Relaxed structures: Hf3Pt2PdZnIn2

The outermost plane of In on both faces of a (010) film of Hf3Pt2PdZnIn2 was replaced by Al, Cd or Tl. The film has 18 atoms in its cell. They relaxed, at the in-plane lattice that an earlier step gave it.

A (010) film of Hf3Pt2PdZnIn2, about 13 Å thick ({10-10} on the underlying hexagonal axes), relaxed in PBEsol:
18
Lattice="7.4005 0 0 0 3.4042 0 0 0 24.367" pbc="T T F"
Hf 6.358 0 6.756
In 1.602 1.702 6.819
Pt 4.328 1.702 7.015
Pd 0.537 0 8.913
Hf 3.654 0 8.963
Zn 6.023 1.702 9.088
In 1.617 1.702 10.649
Pt 4.339 1.702 11.112
Hf 6.52 0 11.466
Hf 2.82 0 12.901
Pt 0.638 1.702 13.255
In 5.317 1.702 13.718
Zn 2.323 1.702 15.279
Hf 7.354 0 15.404
Pd 4.237 0 15.454
Pt 0.628 1.702 17.352
In 5.302 1.702 17.548
Hf 2.658 0 17.611

A (010) film of Hf3Pt2PdZnIn2, about 13 Å thick ({10-10} on the underlying hexagonal axes), with Al for the outermost In, relaxed in PBEsol:
18
Lattice="7.4005 0 0 0 3.4042 0 0 0 23.8557" pbc="T T F"
Hf 6.328 0 6.471
Pt 4.277 1.702 6.779
Al 1.67 1.702 6.976
Pd 0.561 0 8.573
Hf 3.653 0 8.721
Zn 6.023 1.702 8.83
In 1.608 1.702 10.377
Pt 4.342 1.702 10.876
Hf 6.517 0 11.201
Hf 2.817 0 12.655
Pt 0.642 1.702 12.979
In 5.308 1.702 13.479
Zn 2.323 1.702 15.025
Hf 7.353 0 15.135
Pd 4.261 0 15.283
Al 5.37 1.702 16.88
Pt 0.577 1.702 17.076
Hf 2.627 0 17.385

A (010) film of Hf3Pt2PdZnIn2, about 13 Å thick ({10-10} on the underlying hexagonal axes), with Cd for the outermost In, relaxed in PBEsol:
18
Lattice="7.4005 0 0 0 3.4042 0 0 0 23.8557" pbc="T T F"
Hf 6.339 0 6.516
Cd 1.638 1.702 6.637
Pt 4.358 1.702 6.762
Pd 0.507 0 8.645
Hf 3.663 0 8.713
Zn 6.005 1.702 8.861
In 1.616 1.702 10.372
Pt 4.329 1.702 10.879
Hf 6.522 0 11.215
Hf 2.822 0 12.641
Pt 0.629 1.702 12.976
In 5.316 1.702 13.484
Zn 2.305 1.702 14.994
Hf 7.364 0 15.142
Pd 4.207 0 15.211
Pt 0.657 1.702 17.094
Cd 5.338 1.702 17.218
Hf 2.639 0 17.34

A (010) film of Hf3Pt2PdZnIn2, about 13 Å thick ({10-10} on the underlying hexagonal axes), with Tl for the outermost In, relaxed in PBEsol:
18
Lattice="7.4005 0 0 0 3.4042 0 0 0 23.8557" pbc="T T F"
Tl 1.583 1.702 6.351
Hf 6.349 0 6.522
Pt 4.326 1.702 6.761
Pd 0.539 0 8.663
Hf 3.662 0 8.721
Zn 6.029 1.702 8.836
In 1.621 1.702 10.388
Pt 4.344 1.702 10.859
Hf 6.526 0 11.212
Hf 2.826 0 12.643
Pt 0.644 1.702 12.997
In 5.321 1.702 13.467
Zn 2.328 1.702 15.02
Hf 7.362 0 15.134
Pd 4.239 0 15.192
Pt 0.625 1.702 17.094
Hf 2.649 0 17.334
Tl 5.283 1.702 17.505
